LaMnPS (P4/nmm)

This crystal was modelled from LaFePS (P4/nmm; itself made from LaFeAsO by substitution) by replacing Fe by Mn.

VASP relaxed the cell in PBEsol, with PBE PAW potentials (P, S, Mn_pv, La), a 500 eV cutoff, Gaussian smearing of 0.1 eV. A copy was also relaxed with the machine-learned potential MACE-MPA-0.

Computing times, on virtual CPUs of a shared server
Method | k-points | One run
PBEsol (VASP) | 10×10×4 | 5.2 min on 12 CPUs
MACE-MPA-0 | n/a | under 1 s on 1 CPU
One run is the wall time to compute the 8-atom cell from scratch, at fixed geometry with those k-points, plus any analysis of its bands, orbitals and charges, which differs between methods.

A machine-learned potential finds that this structure, once disturbed, distorts and gains at least 32 meV per atom. The density of states is a broadened average over interpolated bands, and can be 20% or more from the value at the Fermi level itself. The formation energy's elemental references include antiferromagnetic fcc Mn, orthorhombic P and the S8 molecule. Bulk LaMnPS was computed with parallel spins. At its relaxed geometry under PBEsol, one antiparallel start ends about 120 meV per magnetic atom higher, and no other order was tried.

The crystal is tetragonal (P4/nmm). Its primitive cell in POSCAR format:
LaMnPS
1.0
3.8053 0 0
0 3.8053 0
0 0 9.9127
P S Mn La
2 2 2 2
Direct
0.5 0 0.6304
0 0.5 0.3696
0 0 0
0.5 0.5 0
0 0 0.5
0.5 0.5 0.5
0.5 0 0.2234
0 0.5 0.7766

At 0 K, MACE-MPA-0 finds it unstable, with imaginary vibration in a supercell of 32 atoms (down to 87i cm⁻¹).

Formation energy (eV/atom): PBEsol gives −1.131, MACE-MPA-0 gives −1.083
Spin moment per atom (μB): PBEsol gives 0.42
Volume per atom (Å³): PBEsol gives 17.94, MACE-MPA-0 gives 18.48
Bulk modulus (GPa): MACE-MPA-0 gives 76
Density of states at E_F (states/eV per atom): PBEsol gives 0.52

It has no band gap in PBEsol.